Monoclinic SnGeMnTe4 from first principles

This crystal was derived from Sn2MnTe4 (C2/m) by replacing 50% of the Sn by Ge in an ordered pattern.

The geometry is from r2SCAN (our DFT code, 500 eV cutoff) under symmetry constraints. Single-point runs followed with rev-vdW-DF2+SOC (VASP). Values from PBEsol (our DFT code) follow a separate relaxation.

Computing times, on virtual CPUs of a shared AMD EPYC server
Method | k-points | One run
r2SCAN (our DFT code) | 9×6×9 | 4.5 min on 2 CPUs
PBEsol (our DFT code) | 9×6×9 | 3.3 min on 2 CPUs
rev-vdW-DF2+SOC (VASP) | 9×6×9 | not given
r2SCAN+rVV10 (our DFT code) | 9×6×9 | 99 s on 4 CPUs
MGGAC (VASP) | 9×6×9 | not given
HSE06 (VASP) | 5×3×5 | not given
PBEsol+DMFT (w2dynamics) | 8×6×8 | not given
One run is the wall time to compute the 7-atom cell from scratch, at fixed geometry with those k-points, plus any analysis of its bands, orbitals and charges, which differs between methods. DMFT's k-points and times are for primitive cells, which can have fewer atoms, and one run covers its bands and all the iterations of its loop.

r2SCAN tends to overstate a metal's moments. The formation energy's elemental references include antiferromagnetic fcc Mn. The density of states is a broadened average over interpolated bands, and can be 20% or more from the value at the Fermi level itself. Bulk SnGeMnTe4 was computed with parallel spins. At its relaxed geometry under PBEsol, the lower of two antiparallel starts ends within 15 meV per magnetic atom, so the true order is left open.

The crystal is monoclinic (Cm). Its primitive cell in POSCAR format:
SnGeMnTe4
1.0
0 4.0607 0
-3.2085 0 6.6375
7.6322 -2.0303 0.0755
Mn Ge Sn Te
1 1 1 4
Direct
0.996 0.9787 0.9921
0.263 0.3008 0.526
0.7372 0.7227 0.4744
0.1171 0.4419 0.2341
0.8822 0.5413 0.7644
0.3876 0.0424 0.7751
0.6169 0.972 0.2339

Formation energy (eV/atom): r2SCAN gives −0.210, PBEsol gives −0.097
Spin moment per atom (μB): r2SCAN gives 0.57, PBEsol gives 0.50, rev-vdW-DF2+SOC gives 0.54
Volume per atom (Å³): r2SCAN gives 29.53, PBEsol gives 27.39
Bulk modulus (GPa): PBEsol gives 38
Density of states within 0.4 eV of E_F (states/eV per atom): r2SCAN gives 0.36, PBEsol gives 0.45, rev-vdW-DF2+SOC gives 0.44

It has no band gap in r2SCAN. The hybrid HSE06 in our DFT code has no result, as its relaxation didn't settle in 14 steps. The hybrid HISS in our DFT code has no result, as its relaxation didn't settle in 14 steps. Dynamical mean-field theory (PBEsol+DMFT in w2dynamics; U = 6 eV and J = 0.76 eV on Mn d; a static U of 2 eV on Te p) describes the paramagnet at 600 K. Such results depend on U and J, and some true Mott insulators stay metals. The paramagnet is a metal whose carriers scatter off the localised d electrons of Mn, so no mass enhancement is given. It has unscreened d moments of up to 3.9 μB.

At 0 K, r2SCAN finds no imaginary vibration at the zone centre.